Relaxed structures: InB5P3As3

Shear strain was applied to InB5P3As3 between [100] and [010]. The strain is the decrease of the right angle between them, in hundredths of a radian. Indices refer to the conventional cell of the ordered crystal (Cm). Only the atoms relaxed in the strained cells.

InB5P3As3 (Cm), relaxed in PBEsol (VASP):
{"group": "Cm", "cell": {"a": 11.334, "b": 3.346, "c": 10.023, "beta": 114.64}, "sites": [["As", "2a", 0.0048, 0.5, 0.6758], ["As", "2a", 0.1663, 0, 0.9649], ["As", "2a", 0.199, 0, 0.4447], ["B", "2a", 0.1659, 0.5, 0.3041], ["B", "2a", 0.176, 0.5, 0.8517], ["B", "2a", 0.3327, 0, 0.6934], ["B", "2a", 0.3327, 0, 0.1553], ["B", "2a", 0.4915, 0.5, 0.0011], ["In", "2a", 0.4961, 0.5, 0.4857], ["P", "2a", 0.3131, 0.5, 0.2501], ["P", "2a", 0.3275, 0.5, 0.8039], ["P", "2a", 0.4943, 0, 0.1192]]}

InB5P3As3 (Cm), relaxed in BEEF-vdW (VASP):
{"group": "Cm", "cell": {"a": 11.435, "b": 3.378, "c": 10.167, "beta": 114.5}, "sites": [["As", "2a", 0.0052, 0.5, 0.6764], ["As", "2a", 0.1664, 0, 0.9649], ["As", "2a", 0.1978, 0, 0.4413], ["B", "2a", 0.1651, 0.5, 0.3009], ["B", "2a", 0.1761, 0.5, 0.852], ["B", "2a", 0.3324, 0, 0.1546], ["B", "2a", 0.3357, 0, 0.6992], ["B", "2a", 0.4911, 0.5, 0.0018], ["In", "2a", 0.4954, 0.5, 0.4853], ["P", "2a", 0.3128, 0.5, 0.2491], ["P", "2a", 0.3281, 0.5, 0.8061], ["P", "2a", 0.4938, 0, 0.1185]]}

InB5P3As3 (Cm), +1.5% shear strain between [100] and [010], relaxed in r2SCAN (VASP):
12
Lattice="-5.6981 -1.7234 -0.0021 -5.6729 1.638 -0.0021 4.1883 0.0315 -9.1509" pbc="T T T"
B 4.09 0.031 -9.138
P -2.061 -0.015 -8.064
B -4.055 -0.033 -7.737
P 1.017 0.006 -6.857
B -0.882 -0.002 -6.373
As -6.802 -0.044 -5.099
In 2.103 0.006 -4.701
As -4.267 -0.034 -2.974
B -6.289 -0.047 -2.791
P -1.139 -0.007 -1.791
B -3.065 -0.023 -1.363
As -9.327 -0.068 -0.328

InB5P3As3 (Cm), +1.5% shear strain between [100] and [010], relaxed in PBEsol (VASP):
12
Lattice="-5.6796 -1.7154 0.0002 -5.6545 1.6304 0.0002 4.1784 0.0313 -9.1101" pbc="T T T"
B 4.078 0.031 -9.1
P -2.052 -0.014 -8.023
B -4.033 -0.033 -7.695
P 1.015 0.008 -6.831
B -0.879 -0.001 -6.339
As -6.759 -0.043 -5.059
In 2.105 0.003 -4.685
As -4.258 -0.036 -2.953
B -6.282 -0.047 -2.793
P -1.136 -0.007 -1.786
B -3.052 -0.023 -1.351
As -9.302 -0.067 -0.319

InB5P3As3 (Cm), +1.5% shear strain between [100] and [010], relaxed in BEEF-vdW (VASP):
12
Lattice="-5.731 -1.7321 -0.0001 -5.7056 1.6463 -0.0001 4.2157 0.0316 -9.2541" pbc="T T T"
B 4.107 0.031 -9.237
P -2.073 -0.015 -8.159
B -4.071 -0.033 -7.823
P 1.024 0.007 -6.949
B -0.884 -0.002 -6.472
As -6.821 -0.044 -5.173
In 2.118 0.006 -4.764
As -4.294 -0.034 -2.995
B -6.327 -0.048 -2.78
P -1.149 -0.008 -1.793
B -3.08 -0.023 -1.37
As -9.385 -0.068 -0.325

InB5P3As3 (Cm), +3% shear strain between [100] and [010], relaxed in r2SCAN (VASP):
12
Lattice="-5.7106 -1.7661 -0.0021 -5.6603 1.5952 -0.0021 4.1883 0.063 -9.1509" pbc="T T T"
B 4.09 0.062 -9.138
P -2.061 -0.03 -8.063
B -4.055 -0.066 -7.737
P 1.017 0.013 -6.857
B -0.882 -0.003 -6.37
As -6.803 -0.087 -5.097
In -3.558 1.606 -4.703
As -4.266 -0.069 -2.974
B -6.288 -0.095 -2.793
P -1.139 -0.015 -1.792
B -3.065 -0.046 -1.363
As -9.327 -0.136 -0.328

InB5P3As3 (Cm), +3% shear strain between [100] and [010], relaxed in PBEsol (VASP):
12
Lattice="-5.6921 -1.758 0.0002 -5.6419 1.5879 0.0002 4.1784 0.0627 -9.1101" pbc="T T T"
B 4.077 0.061 -9.1
P -2.052 -0.029 -8.023
B -4.034 -0.066 -7.695
P 1.014 0.015 -6.832
B -0.879 -0.003 -6.339
As -6.759 -0.086 -5.058
In -3.537 1.597 -4.686
As -4.257 -0.069 -2.954
B -6.281 -0.094 -2.793
P -1.136 -0.014 -1.786
B -3.052 -0.047 -1.351
As -9.303 -0.135 -0.319

InB5P3As3 (Cm), +3% shear strain between [100] and [010], relaxed in BEEF-vdW (VASP):
12
Lattice="-5.7436 -1.7751 -0.0001 -5.693 1.6033 -0.0001 4.2157 0.0633 -9.2541" pbc="T T T"
B 4.107 0.062 -9.237
P -2.073 -0.03 -8.158
B -4.072 -0.066 -7.823
P 1.024 0.014 -6.949
B -0.884 -0.003 -6.471
As -6.821 -0.088 -5.171
In -3.575 1.614 -4.765
As -4.293 -0.07 -2.995
B -6.327 -0.096 -2.781
P -1.148 -0.016 -1.794
B -3.079 -0.046 -1.37
As -9.385 -0.136 -0.325

InB5P3As3 (Cm), +4.5% shear strain between [100] and [010], relaxed in r2SCAN (VASP):
12
Lattice="-5.7232 -1.8088 -0.0021 -5.6477 1.5525 -0.0021 4.1883 0.0945 -9.1509" pbc="T T T"
B 4.09 0.094 -9.138
P -2.062 -0.045 -8.062
B -4.056 -0.099 -7.737
P 1.015 0.02 -6.857
B -0.882 -0.004 -6.368
As -6.803 -0.131 -5.095
In -3.545 1.568 -4.704
As -4.266 -0.104 -2.975
B -6.288 -0.142 -2.795
P -1.138 -0.023 -1.793
B -3.065 -0.07 -1.364
As -9.327 -0.204 -0.328

InB5P3As3 (Cm), +4.5% shear strain between [100] and [010], relaxed in PBEsol (VASP):
12
Lattice="-5.7047 -1.8005 0.0002 -5.6294 1.5454 0.0002 4.1784 0.094 -9.1101" pbc="T T T"
B 4.078 0.092 -9.1
P -2.053 -0.044 -8.023
B -4.035 -0.099 -7.695
P 1.013 0.023 -6.832
B -0.879 -0.003 -6.338
As -6.759 -0.129 -5.057
In -3.525 1.558 -4.686
As -4.256 -0.106 -2.954
B -6.28 -0.141 -2.793
P -1.135 -0.021 -1.786
B -3.051 -0.07 -1.352
As -9.303 -0.202 -0.32

InB5P3As3 (Cm), +4.5% shear strain between [100] and [010], relaxed in BEEF-vdW (VASP):
12
Lattice="-5.7563 -1.818 -0.0001 -5.6803 1.5604 -0.0001 4.2157 0.0949 -9.2541" pbc="T T T"
B 4.107 0.093 -9.237
P -2.074 -0.046 -8.158
B -4.072 -0.099 -7.824
P 1.023 0.021 -6.949
B -0.885 -0.005 -6.47
As -6.82 -0.133 -5.17
In -3.563 1.578 -4.765
As -4.292 -0.103 -2.996
B -6.326 -0.144 -2.782
P -1.148 -0.023 -1.794
B -3.079 -0.069 -1.371
As -9.386 -0.204 -0.325
